Relaxed structures: CuAl5

One point defect at a time was put into CuAl5: Al vacancy (site 2 of 3); Cu-on-Al antisite (site 2 of 3); Al vacancy (site 3 of 3). The perfect cell has 24 atoms. Its lattice was held, and the atoms relaxed.

CuAl5 (P-6m2), relaxed in r2SCAN (VASP):
{"group": "P-6m2", "cell": {"a": 2.81, "c": 13.23}, "sites": [["Al", "1f", "2/3", "1/3", 0.5], ["Al", "2g", 0, 0, 0.3246], ["Al", "2i", "2/3", "1/3", 0.1516], ["Cu", "1a", 0, 0, 0]]}

CuAl5 (P-6m2), relaxed in PBEsol (GPAW):
{"group": "P-6m2", "cell": {"a": 2.835, "c": 13.273}, "sites": [["Al", "1f", "2/3", "1/3", 0.5], ["Al", "2g", 0, 0, 0.3237], ["Al", "2i", "2/3", "1/3", 0.15], ["Cu", "1a", 0, 0, 0]]}

CuAl5 (P-6m2), relaxed in GAM (VASP):
{"group": "P-6m2", "cell": {"a": 2.771, "c": 13.414}, "sites": [["Al", "1d", "1/3", "2/3", 0.5], ["Al", "2g", 0, 0, 0.3281], ["Al", "2h", "1/3", "2/3", 0.1574], ["Cu", "1a", 0, 0, 0]]}

A neutral Al vacancy (site 2 of 3) in CuAl5 (P-6m2), 24-atom cell, relaxed in r2SCAN (VASP):
{"group": "P3m1", "cell": {"a": 5.619, "c": 13.23}, "sites": [["Al", "1a", 0, 0, 0.153], ["Al", "1a", 0, 0, 0.4978], ["Al", "1a", 0, 0, 0.8488], ["Al", "1b", "1/3", "2/3", 0.6758], ["Al", "3d", 0.0038, 0.5019, 0.1543], ["Al", "3d", 0.0043, 0.5022, 0.4977], ["Al", "3d", 0.3339, 0.1669, 0.6728], ["Al", "3d", 0.3364, 0.1682, 0.3247], ["Al", "3d", 0.5004, 0.0008, 0.8491], ["Cu", "1b", "1/3", "2/3", 0.0018], ["Cu", "3d", 0.3339, 0.1669, 0.0011]]}

A neutral Al vacancy (site 2 of 3) in CuAl5 (P-6m2), 24-atom cell, relaxed in PBEsol (GPAW):
{"group": "P3m1", "cell": {"a": 5.669, "c": 13.273}, "sites": [["Al", "1a", 0, 0, 0.1509], ["Al", "1a", 0, 0, 0.4982], ["Al", "1a", 0, 0, 0.8505], ["Al", "1b", "1/3", "2/3", 0.6769], ["Al", "3d", 0.0044, 0.5022, 0.1533], ["Al", "3d", 0.0047, 0.5024, 0.4974], ["Al", "3d", 0.3342, 0.1671, 0.6734], ["Al", "3d", 0.3357, 0.1678, 0.3238], ["Al", "3d", 0.5003, 0.0006, 0.8503], ["Cu", "1b", "1/3", "2/3", 0.0018], ["Cu", "3d", 0.3357, 0.1678, 0.0012]]}

A neutral Al vacancy (site 2 of 3) in CuAl5 (P-6m2), 24-atom cell, relaxed in GAM (VASP):
{"group": "P3m1", "cell": {"a": 5.541, "c": 13.414}, "sites": [["Al", "1a", 0, 0, 0.1578], ["Al", "1a", 0, 0, 0.5003], ["Al", "1a", 0, 0, 0.843], ["Al", "1b", "1/3", "2/3", 0.6712], ["Al", "3d", 0.0042, 0.5021, 0.4961], ["Al", "3d", 0.0042, 0.5021, 0.1619], ["Al", "3d", 0.3329, 0.1664, 0.3283], ["Al", "3d", 0.3344, 0.1672, 0.6698], ["Al", "3d", 0.5003, 0.0007, 0.8429], ["Cu", "1b", "1/3", "2/3", 0.0017], ["Cu", "3d", 0.3344, 0.1672, 0.0018]]}

A neutral Cu-on-Al antisite (site 2 of 3) in CuAl5 (P-6m2), 24-atom cell, relaxed in r2SCAN (VASP):
{"group": "P3m1", "cell": {"a": 5.619, "c": 13.23}, "sites": [["Al", "1a", 0, 0, 0.1523], ["Al", "1a", 0, 0, 0.5002], ["Al", "1a", 0, 0, 0.8503], ["Al", "1b", "1/3", "2/3", 0.6727], ["Al", "3d", 0.0018, 0.5009, 0.1554], ["Al", "3d", 0.0041, 0.5021, 0.4958], ["Al", "3d", 0.331, 0.1655, 0.3251], ["Al", "3d", 0.334, 0.167, 0.6739], ["Al", "3d", 0.5, 0, 0.849], ["Cu", "1b", "1/3", "2/3", 0.0021], ["Cu", "1b", "1/3", "2/3", 0.3181], ["Cu", "3d", 0.3357, 0.1678, 0.0022]]}

A neutral Cu-on-Al antisite (site 2 of 3) in CuAl5 (P-6m2), 24-atom cell, relaxed in PBEsol (GPAW):
{"group": "P3m1", "cell": {"a": 5.669, "c": 13.273}, "sites": [["Al", "1a", 0, 0, 0.1503], ["Al", "1a", 0, 0, 0.5005], ["Al", "1a", 0, 0, 0.8521], ["Al", "1b", "1/3", "2/3", 0.6736], ["Al", "3d", 0.0002, 0.5001, 0.8505], ["Al", "3d", 0.0021, 0.5011, 0.1543], ["Al", "3d", 0.0049, 0.5024, 0.4955], ["Al", "3d", 0.3308, 0.1654, 0.3246], ["Al", "3d", 0.3341, 0.167, 0.6746], ["Cu", "1b", "1/3", "2/3", 0.0023], ["Cu", "1b", "1/3", "2/3", 0.3157], ["Cu", "3d", 0.338, 0.169, 0.0023]]}

A neutral Cu-on-Al antisite (site 2 of 3) in CuAl5 (P-6m2), 24-atom cell, relaxed in GAM (VASP):
{"group": "P3m1", "cell": {"a": 5.541, "c": 13.414}, "sites": [["Al", "1a", 0, 0, 0.1576], ["Al", "1a", 0, 0, 0.5008], ["Al", "1a", 0, 0, 0.8434], ["Al", "1b", "1/3", "2/3", 0.6699], ["Al", "3d", 0.0007, 0.5003, 0.16], ["Al", "3d", 0.0018, 0.5009, 0.4976], ["Al", "3d", 0.3314, 0.1657, 0.3285], ["Al", "3d", 0.3338, 0.1669, 0.6709], ["Al", "3d", 0.5001, 0.0002, 0.8425], ["Cu", "1b", "1/3", "2/3", 0.0011], ["Cu", "1b", "1/3", "2/3", 0.3255], ["Cu", "3d", 0.3345, 0.1673, 0.0011]]}

A neutral Al vacancy (site 3 of 3) in CuAl5 (P-6m2), 24-atom cell, relaxed in r2SCAN (VASP):
{"group": "P3m1", "cell": {"a": 5.619, "c": 13.23}, "sites": [["Al", "1a", 0, 0, 0.4998], ["Al", "1a", 0, 0, 0.8502], ["Al", "1b", "1/3", "2/3", 0.3216], ["Al", "1b", "1/3", "2/3", 0.6749], ["Al", "3d", 0.0004, 0.5002, 0.8519], ["Al", "3d", 0.3297, 0.1648, 0.3207], ["Al", "3d", 0.334, 0.167, 0.6753], ["Al", "3d", 0.5006, 0.0012, 0.4981], ["Al", "3d", 0.5018, 0.0037, 0.1512], ["Cu", "1b", "1/3", "2/3", 0.0048], ["Cu", "3d", 0.325, 0.1625, 0.0023]]}

A neutral Al vacancy (site 3 of 3) in CuAl5 (P-6m2), 24-atom cell, relaxed in PBEsol (GPAW):
{"group": "P3m1", "cell": {"a": 5.669, "c": 13.273}, "sites": [["Al", "1a", 0, 0, 0.5002], ["Al", "1a", 0, 0, 0.8506], ["Al", "1b", "1/3", "2/3", 0.3207], ["Al", "1b", "1/3", "2/3", 0.6757], ["Al", "3d", 0.3289, 0.1645, 0.3192], ["Al", "3d", 0.3344, 0.1672, 0.6757], ["Al", "3d", 0.5003, 0.0005, 0.8542], ["Al", "3d", 0.5007, 0.0014, 0.498], ["Al", "3d", 0.5019, 0.0037, 0.1492], ["Cu", "1b", "1/3", "2/3", 0.0046], ["Cu", "3d", 0.3181, 0.1591, 0.0031]]}

A neutral Al vacancy (site 3 of 3) in CuAl5 (P-6m2), 24-atom cell, relaxed in GAM (VASP):
{"group": "P3m1", "cell": {"a": 5.541, "c": 13.414}, "sites": [["Al", "1a", 0, 0, 0.4988], ["Al", "1a", 0, 0, 0.8456], ["Al", "1b", "1/3", "2/3", 0.3275], ["Al", "1b", "1/3", "2/3", 0.6718], ["Al", "3d", 0.0006, 0.5003, 0.1581], ["Al", "3d", 0.3296, 0.1648, 0.3232], ["Al", "3d", 0.3334, 0.1667, 0.672], ["Al", "3d", 0.5003, 0.0005, 0.8453], ["Al", "3d", 0.5007, 0.0013, 0.4982], ["Cu", "1b", "1/3", "2/3", 0.0023], ["Cu", "3d", 0.3298, 0.1649, 0.0045]]}
